Relaxed structures: CoCu4

The outermost plane of Cu on both faces of a (100) film of CoCu4 was replaced by Al, Ru or Ag. The film has 10 atoms in its cell. They relaxed, at the in-plane lattice that an earlier step gave it.

A (100) film of CoCu4, about 7 Å thick ({211} on the underlying cubic axes), spin-polarized, relaxed in PBEsol:
10
Lattice="6.1627 0 0 0 2.4718 0 0 0 19.592" pbc="T T F"
Cu 3.043 1.236 6.604
Cu 0.978 0 7.252
Co 5.107 1.236 7.928
Cu 3.058 0 8.711
Cu 0.949 1.236 9.451
Cu 5.075 0 10.141
Cu 2.966 1.236 10.881
Co 0.917 0 11.663
Cu 5.046 1.236 12.34
Cu 2.981 0 12.988

A (100) film of CoCu4, about 7 Å thick ({211} on the underlying cubic axes), with Al for the outermost Cu, spin-polarized, relaxed in PBEsol:
10
Lattice="6.1627 0 0 0 2.4718 0 0 0 19.3837" pbc="T T F"
Al 3.069 1.236 6.425
Cu 0.925 0 7.104
Co 5.069 1.236 7.842
Cu 3.033 0 8.623
Cu 0.952 1.236 9.329
Cu 5.072 0 10.055
Cu 2.992 1.236 10.76
Co 0.955 0 11.542
Cu 5.099 1.236 12.279
Al 2.955 0 12.959

A (100) film of CoCu4, about 7 Å thick ({211} on the underlying cubic axes), with Ru for the outermost Cu, spin-polarized, relaxed in PBEsol:
10
Lattice="6.1627 0 0 0 2.4718 0 0 0 19.3837" pbc="T T F"
Ru 3.206 1.236 6.405
Cu 1.021 0 7.136
Co 5.099 1.236 7.768
Cu 3.04 0 8.627
Cu 0.946 1.236 9.366
Cu 5.078 0 10.018
Cu 2.984 1.236 10.756
Co 0.925 0 11.616
Cu 5.003 1.236 12.247
Ru 2.818 0 12.978

A (100) film of CoCu4, about 7 Å thick ({211} on the underlying cubic axes), with Ag for the outermost Cu, spin-polarized, relaxed in PBEsol:
10
Lattice="6.1627 0 0 0 2.4718 0 0 0 19.3837" pbc="T T F"
Ag 3.111 1.236 6.204
Cu 0.948 0 7.145
Co 5.117 1.236 7.857
Cu 3.051 0 8.589
Cu 0.957 1.236 9.341
Cu 5.067 0 10.043
Cu 2.973 1.236 10.794
Co 0.907 0 11.527
Cu 5.076 1.236 12.238
Ag 2.913 0 13.179
